Relaxed structures: Sc2GaAlO6

The amount of Mg in Sc2GaAlO6 was varied, by putting it in place of one Sc atom (4-fold site) in cells of 40 and 20 atoms. In each cell the atoms and the lattice relaxed.

Mg substituting for Sc (4-fold site) in Sc2GaAlO6 (Cm), 12.5% Mg, spin-polarized, relaxed in r2SCAN:
40
Lattice="5.9093 -4.5713 -0.2669 -4.3365 -1.5314 -5.8599 1.5885 6.1076 -6.1276" pbc="T T T"
Sc -1.464 3.045 -10.077
O 0.459 -0.002 -9.285
O 0.46 3.049 -9.255
O 4.272 0.003 -8.882
O -1.637 1.519 -8.623
Al 0.311 -1.454 -8.054
Al 0.269 1.546 -8.018
Al 0.27 4.552 -8.016
O 2.118 -1.533 -7.556
O 2.115 1.507 -7.569
Ga 3.155 -3.049 -7.369
Ga 3.145 -0.009 -7.364
Ga 3.104 3.033 -7.362
O -3.8 0.008 -7.299
O 5.773 1.509 -7.225
O -0.15 0.02 -6.965
O -0.098 -3.055 -6.87
O -0.179 3.046 -6.932
O 3.695 3.017 -5.553
O 3.72 -3.046 -5.543
O 3.713 -0.019 -5.538
O -2.208 -1.513 -5.286
Sc 5.687 1.624 -5.27
Sc 5.659 -1.489 -5.233
Sc -0.251 -0.036 -5.007
Mg -0.256 -3.015 -4.854
O 6.862 0.045 -4.948
O 0.961 -4.508 -4.737
O 0.962 -1.528 -4.713
O 0.936 1.524 -4.669
Sc 2.815 -4.577 -4.188
Sc 2.818 -1.536 -4.186
Sc 2.834 1.517 -4.191
O 4.788 -1.522 -3.358
O -1.119 -0.011 -3.149
O 2.73 -3.027 -2.686
O 2.73 -0.029 -2.685
Al 4.636 -3.124 -2.197
O 0.529 -1.535 -1.425
Ga 1.522 0.001 -1.226

Mg substituting for Sc (4-fold site) in Sc2GaAlO6 (Cm), 12.5% Mg, spin-polarized, relaxed in PBEsol:
40
Lattice="5.8915 -4.5781 -0.2661 -4.3188 -1.5281 -5.8367 1.5782 6.1092 -6.1045" pbc="T T T"
O 2.519 1.541 -10.792
Sc -1.45 3.054 -10.061
O 0.462 -0.011 -9.213
O 0.479 3.054 -9.247
O 4.275 -0.004 -8.859
O -1.623 1.528 -8.604
Al 0.291 -1.542 -7.968
Al 0.289 1.554 -8.011
Al 0.289 4.55 -8.006
O 2.125 -1.529 -7.509
O 2.118 1.516 -7.524
O 2.116 4.576 -7.494
Ga 3.155 -3.049 -7.334
O -3.768 0.01 -7.26
Ga 3.148 -0.005 -7.338
Ga 3.128 3.044 -7.33
O 5.735 1.52 -7.2
O -0.145 -3.052 -6.874
O -0.168 0.012 -6.939
O -0.18 3.048 -6.923
O 3.73 -3.049 -5.504
O 3.731 -0.008 -5.508
O 3.686 3 -5.507
O -2.193 -1.484 -5.243
Sc 5.636 -1.504 -5.224
Sc 5.625 1.586 -5.232
Sc -0.292 -0.039 -4.971
Mg -0.228 -3.035 -4.917
O 6.832 0.031 -4.939
O 0.947 -1.504 -4.685
O 0.911 1.514 -4.672
Sc 2.79 -4.577 -4.167
Sc 2.806 -1.532 -4.184
Sc 2.799 1.515 -4.17
O 4.781 -1.521 -3.367
O -1.104 0 -3.1
O 2.703 -3.042 -2.724
O 2.699 -0.013 -2.725
Al 4.608 -3.034 -2.131
Ga 1.547 0.001 -1.223

Mg substituting for Sc (4-fold site) in Sc2GaAlO6 (Cm), 25% Mg, spin-polarized, relaxed in r2SCAN:
20
Lattice="5.9545 -1.4695 -0.2696 -0.0558 -6.0948 -0.0114 1.5682 -3.0448 -6.042" pbc="T T T"
O 3.636 -9.217 -5.494
O 3.617 -6.201 -5.492
Sc 5.667 -7.266 -5.165
Mg 5.685 -4.192 -5.074
O 6.917 -5.743 -4.977
O 6.847 -8.816 -4.829
Sc 2.747 -7.698 -4.169
Sc 2.844 -4.645 -4.2
O 4.787 -4.584 -3.403
O 4.734 -7.615 -3.337
O 2.73 -3.082 -2.671
O 2.726 -6.142 -2.645
Al 4.618 -6.039 -2.162
Al 4.64 -3.114 -2.168
O 0.48 -4.653 -1.464
O 0.517 -1.598 -1.454
Ga 1.501 -3.139 -1.254
Ga 1.479 -6.177 -1.244
O 4.23 -4.578 -1.051
O 4.268 -1.593 -0.975

Mg substituting for Sc (4-fold site) in Sc2GaAlO6 (Cm), 25% Mg, spin-polarized, relaxed in PBEsol:
20
Lattice="5.9591 -1.4614 -0.2577 -0.061 -6.0845 0.0026 1.5598 -3.0244 -6.0073" pbc="T T T"
O 3.618 -9.197 -5.434
O 3.62 -6.193 -5.444
Sc 5.657 -7.18 -5.103
Mg 5.677 -4.144 -5.068
O 6.929 -5.694 -4.889
O 6.839 -8.739 -4.795
Sc 2.857 -4.643 -4.163
Sc 2.737 -7.692 -4.148
O 4.787 -4.577 -3.364
O 4.728 -7.61 -3.326
O 2.73 -3.077 -2.665
O 2.709 -6.124 -2.644
Al 4.599 -6.064 -2.101
Al 4.635 -3.069 -2.125
O 0.476 -4.653 -1.441
O 0.515 -1.608 -1.44
Ga 1.481 -6.181 -1.222
Ga 1.507 -3.143 -1.247
O 4.21 -4.564 -1.015
O 4.268 -1.55 -0.989
